Relaxed structures from a DFT study of Cd on Zr's site in ZrO2 (P21/c)

They can include metastable forms and reference structures, such as a clean host or a free molecule. Learned potentials proposed many of the starting structures, and made any amorphous part.

A periodic cell (CdO48Zr23, charge -2), relaxed in DD-RSH-CAM:
72
Lattice="6.0144 -5.2253 -5.2696 6.0144 5.2253 -5.2696 3.4302 0 10.5104" pbc="T T T"
O 8.522 0.89 -7.118
Zr 10.28 -0.2 -6.828
Zr 7.373 -2.845 -6.356
Zr 7.339 2.404 -6.368
O 9.07 -1.67 -6.083
O 10.968 1.247 -5.379
O 6.16 3.866 -5.245
O 6.233 -1.259 -5.13
O 11.394 -1.27 -5.13
O 8.142 -3.397 -4.541
O 8.113 1.713 -4.496
Zr 9.792 -2.385 -4.2
Zr 9.838 2.835 -4.162
Zr 6.923 0.221 -3.749
Zr 12.071 0.223 -3.743
O 8.642 -0.869 -3.42
O 5.363 1.298 -2.793
O 10.513 1.346 -2.765
O 5.256 -3.822 -2.686
O 5.833 -1.335 -2.507
O 10.943 -1.328 -2.497
O 5.697 3.775 -2.461
O 2.556 0.897 -1.871
O 7.689 0.915 -1.861
O 12.829 0.897 -1.865
O 7.747 -4.286 -1.707
Zr 4.248 -0.244 -1.549
Zr 9.386 -0.218 -1.538
Zr 14.556 -0.213 -1.544
Zr 6.502 -2.869 -1.119
Zr 6.475 2.386 -1.113
O 3.048 -1.72 -0.793
O 8.197 -1.686 -0.778
O 8.187 3.5 -0.782
O 4.94 1.26 -0.155
O 10.084 1.277 -0.148
O 5.371 -1.269 0.121
O 10.517 -1.263 0.124
O 7.239 -3.476 0.83
O 7.257 1.703 0.78
O 12.4 1.718 0.765
Zr 8.964 -2.39 1.088
Zr 8.955 2.84 1.082
Cd 0.924 0.156 1.511
Zr 6.059 0.214 1.527
Zr 11.218 0.23 1.516
O 7.78 -0.889 1.837
O 12.901 -0.893 1.8
O 7.764 4.325 1.837
O 2.759 -0.963 1.898
O 9.681 -3.898 2.441
O 4.522 1.351 2.478
O 9.646 1.352 2.476
O 10.078 -1.345 2.748
O 10.101 3.887 2.713
O 5.037 -1.344 2.776
O 6.842 0.918 3.396
Zr 3.36 -0.226 3.715
Zr 8.529 -0.233 3.726
Zr 5.63 2.393 4.141
Zr 5.65 -2.828 4.151
O 7.326 -1.687 4.477
O 7.279 3.545 4.46
O 9.137 -3.867 4.99
O 9.224 1.247 5.103
O 4.1 1.281 5.119
O 4.497 -1.267 5.378
O 6.418 1.696 6.014
Zr 8.105 2.851 6.333
Zr 8.145 -2.438 6.357
Zr 5.221 0.217 6.764
O 6.917 -0.928 7.095

A periodic cell (CdO48Zr23, charge -1, net moment 1 μB), relaxed in DD-RSH-CAM:
72
Lattice="6.0144 -5.2253 -5.2696 6.0144 5.2253 -5.2696 3.4302 0 10.5104" pbc="T T T"
O 8.544 0.907 -7.127
Zr 10.276 -0.208 -6.819
Zr 7.334 2.406 -6.379
Zr 7.355 -2.835 -6.349
O 9.068 -1.678 -6.074
O 10.925 1.277 -5.368
O 6.152 3.86 -5.263
O 6.23 -1.261 -5.13
O 11.395 -1.263 -5.143
O 8.122 -3.395 -4.498
O 8.09 1.741 -4.486
Zr 9.789 -2.386 -4.192
Zr 9.796 2.833 -4.149
Zr 6.912 0.231 -3.751
Zr 12.06 0.206 -3.764
O 8.639 -0.853 -3.435
O 5.354 1.318 -2.791
O 10.512 1.343 -2.769
O 5.355 -3.807 -2.665
O 5.803 -1.294 -2.504
O 10.944 -1.329 -2.511
O 5.713 3.793 -2.469
O 2.537 0.912 -1.866
O 7.687 0.921 -1.867
O 12.858 0.921 -1.924
O 7.712 -4.329 -1.558
Zr 14.558 -0.219 -1.568
Zr 4.215 -0.202 -1.549
Zr 9.377 -0.218 -1.548
Zr 6.384 -2.751 -1.083
Zr 6.483 2.396 -1.124
O 3.036 -1.696 -0.771
O 8.168 -1.688 -0.806
O 8.224 3.496 -0.785
O 4.943 1.27 -0.153
O 10.103 1.259 -0.148
O 5.357 -1.272 0.126
O 10.499 -1.284 0.122
O 7.287 -3.567 0.687
O 7.269 1.694 0.766
O 12.435 1.686 0.756
Zr 8.969 -2.399 1.067
Zr 8.959 2.83 1.084
Cd 0.909 0.124 1.469
Zr 6.074 0.233 1.517
Zr 11.216 0.22 1.517
O 7.757 -0.934 1.832
O 12.907 -0.892 1.814
O 7.752 4.298 1.831
O 2.747 -0.921 1.952
O 9.674 -3.892 2.429
O 4.518 1.332 2.484
O 9.648 1.343 2.473
O 10.078 -1.344 2.745
O 10.1 3.886 2.705
O 5.049 -1.366 2.776
O 6.847 0.918 3.381
Zr 3.502 -0.306 3.746
Zr 8.532 -0.238 3.723
Zr 5.632 2.397 4.133
Zr 5.675 -2.869 4.156
O 7.325 -1.686 4.488
O 7.265 3.563 4.462
O 9.129 -3.871 4.985
O 9.223 1.246 5.095
O 4.101 1.252 5.103
O 4.534 -1.294 5.377
O 6.413 1.698 6.006
Zr 8.145 -2.426 6.349
Zr 8.099 2.851 6.331
Zr 5.219 0.221 6.766
O 6.902 -0.929 7.104

A periodic cell (CdO48Zr23, charge +2), relaxed in HSE06:
72
Lattice="6.0144 -5.2253 -5.2696 6.0144 5.2253 -5.2696 3.4302 0 10.5104" pbc="T T T"
O 8.498 0.816 -7.075
Zr 10.229 -0.236 -6.797
Zr 7.313 2.377 -6.391
O 9.013 -1.864 -5.887
O 10.884 1.267 -5.334
O 6.133 3.799 -5.301
O 6.283 -1.298 -5.156
O 11.436 -1.241 -5.159
O 8.075 1.681 -4.461
Zr 10.088 -2.417 -4.192
Zr 9.764 2.813 -4.158
Zr 6.777 0.251 -3.77
Zr 12.1 0.255 -3.753
O 8.623 -0.904 -3.462
O 8.074 -3.14 -3.335
O 5.297 1.308 -2.774
O 10.497 1.317 -2.746
O 5.329 -3.877 -2.605
O 5.789 -1.308 -2.544
O 10.945 -1.334 -2.549
O 5.7 3.784 -2.474
O 8.049 -3.757 -2.181
O 7.696 0.919 -1.9
O 12.915 0.973 -1.949
O 2.472 0.884 -1.779
Zr 4.165 -0.215 -1.552
Zr 14.571 -0.241 -1.584
Zr 9.413 -0.167 -1.492
Zr 6.528 2.386 -1.163
Zr 6.307 -2.734 -1.073
O 3.027 -1.763 -0.797
O 8.131 -1.644 -0.85
O 8.183 3.626 -0.83
O 4.929 1.284 -0.138
O 10.097 1.281 -0.128
O 5.345 -1.276 0.096
O 10.493 -1.28 0.082
O 7.324 -3.651 0.539
O 7.278 1.708 0.737
O 12.475 1.644 0.766
Zr 8.955 -2.426 0.995
Zr 8.967 2.849 1.069
Cd 0.81 -0.011 1.442
Zr 6.13 0.196 1.487
Zr 11.207 0.213 1.516
O 7.751 -0.981 1.812
O 12.85 -0.963 1.892
O 2.745 -0.826 1.863
O 7.745 4.281 1.852
O 9.64 -3.888 2.403
O 4.597 1.32 2.462
O 9.637 1.346 2.476
O 10.073 -1.344 2.683
O 10.11 3.883 2.679
O 5.041 -1.379 2.752
O 6.862 0.899 3.381
Zr 3.561 -0.297 3.687
Zr 8.517 -0.236 3.711
Zr 10.694 -2.765 3.993
Zr 5.655 2.394 4.136
Zr 5.691 -2.861 4.169
O 7.367 -1.722 4.496
O 7.229 3.609 4.487
O 9.332 -3.894 5.063
O 4.071 1.249 5.058
O 9.163 1.217 5.121
O 4.556 -1.296 5.349
O 6.372 1.698 6.025
Zr 8.048 2.835 6.335
Zr 8.152 -2.444 6.363
Zr 5.2 0.189 6.755
O 6.898 -0.924 7.093

A periodic cell (CdO48Zr23, charge +2), relaxed in DD-RSH-CAM:
72
Lattice="6.0144 -5.2253 -5.2696 6.0144 5.2253 -5.2696 3.4302 0 10.5104" pbc="T T T"
O 8.501 0.827 -7.111
Zr 10.177 -0.291 -6.791
Zr 7.325 2.378 -6.39
O 8.997 -1.861 -5.884
O 10.843 1.251 -5.326
O 6.109 3.77 -5.292
O 11.416 -1.244 -5.152
O 6.297 -1.328 -5.143
O 8.065 1.74 -4.462
Zr 9.733 2.858 -4.151
Zr 10.019 -2.317 -4.117
Zr 6.926 0.185 -3.758
Zr 12.127 0.253 -3.772
O 8.012 -3.268 -3.372
O 8.7 -0.879 -3.4
O 5.372 1.259 -2.785
O 10.548 1.36 -2.746
O 5.299 -3.919 -2.611
O 5.768 -1.358 -2.537
O 11.018 -1.303 -2.533
O 5.651 3.746 -2.462
O 8.037 -3.6 -2.126
O 12.946 1.007 -1.988
O 7.733 0.918 -1.873
O 2.504 0.906 -1.818
Zr 14.556 -0.26 -1.571
Zr 4.192 -0.198 -1.563
Zr 9.487 -0.088 -1.601
Zr 6.182 -2.809 -1.08
Zr 6.505 2.37 -1.144
O 3.025 -1.729 -0.777
O 8.029 -1.595 -0.822
O 8.179 3.623 -0.814
O 10.148 1.308 -0.158
O 4.934 1.284 -0.133
O 5.337 -1.283 0.097
O 10.415 -1.28 0.06
O 7.32 -3.655 0.493
O 12.507 1.618 0.724
O 7.291 1.701 0.725
Zr 8.968 -2.456 1.055
Zr 8.969 2.844 1.062
Cd 0.766 -0.046 1.464
Zr 6.101 0.231 1.482
Zr 11.219 0.215 1.486
O 7.736 -0.987 1.742
O 12.81 -1.025 1.906
O 2.721 -0.81 1.91
O 7.752 4.277 1.862
O 9.661 -3.89 2.401
O 9.656 1.335 2.44
O 4.592 1.371 2.476
O 10.045 -1.36 2.691
O 10.095 3.88 2.696
O 5.018 -1.336 2.772
O 6.883 0.919 3.345
Zr 3.537 -0.278 3.717
Zr 8.531 -0.211 3.705
Zr 10.696 -2.777 3.997
Zr 5.661 2.389 4.14
Zr 5.719 -2.832 4.155
O 7.375 -1.684 4.502
O 7.212 3.618 4.521
O 9.341 -3.917 5.044
O 9.22 1.181 5.094
O 4.075 1.269 5.072
O 4.543 -1.278 5.355
O 6.407 1.643 5.986
Zr 8.064 2.782 6.344
Zr 8.162 -2.436 6.354
Zr 5.218 0.175 6.764
O 6.886 -0.955 7.107
